Crystal record: HfTa2W2C5 (Imm2)

The starting structure is that of TaC (Fm-3m), with 1/5 of the Ta replaced by Hf and 2/5 of the Ta replaced by W in one ordered arrangement.

Method
The geometry is from r2SCAN (VASP, 520 eV cutoff) under symmetry constraints. Values from the machine-learned potential SevenNet-l3i5 follow a separate relaxation.

Computing times, on virtual CPUs of a shared server
Method | k-points | One run
r2SCAN (VASP) | 10×10×10 | not given
r2SCAN (GPAW) | 10×10×10 | 28 min on 8 CPUs
SevenNet-l3i5 | n/a | 1.3 s on 1 CPU
One run is the wall time to compute the 10-atom cell from scratch, at fixed geometry with those k-points, plus any analysis of its bands, orbitals and charges, which differs between methods.

A machine-learned potential finds that this structure, once disturbed, distorts and gains at least 9 meV per atom. The density of states is a broadened average over interpolated bands, and can be 20% or more from the value at the Fermi level itself. The formation energy's elemental references include diamond-cubic C. The k-mesh alone can make changes of about 3% in the density of states, so its trend here is hardly resolved.

Structure
{"space_group": "Imm2 (No. 44)", "abc_angstrom": [3.148, 4.459, 15.737], "angles": [90, 90, 90], "sites": [["C", "2b", 0, 0.5, 0.0009], ["C", "2b", 0.5, 0, 0.1049], ["C", "2b", 0, 0.5, 0.1978], ["C", "2b", 0.5, 0, 0.299], ["C", "2b", 0, 0.5, 0.3975], ["Hf", "2a", 0, 0, 0.0021], ["Ta", "2a", 0, 0, 0.797], ["Ta", "2a", 0, 0, 0.3987], ["W", "2a", 0, 0, 0.6003], ["W", "2a", 0, 0, 0.2018]]}

Properties
Property | Method and value
Formation energy (eV/atom) | r2SCAN gives −0.441, SevenNet-l3i5 gives −0.395
Volume per atom (Å³) | r2SCAN gives 11.04, SevenNet-l3i5 gives 11.19
Density of states at E_F (states/eV per atom) | r2SCAN gives 0.38

It has no band gap in r2SCAN, and the states at the Fermi level are mainly W d and Ta d.

Stability
At 0 K, SevenNet-l3i5 finds it unstable, with imaginary vibration at the zone centre (down to 78i cm⁻¹).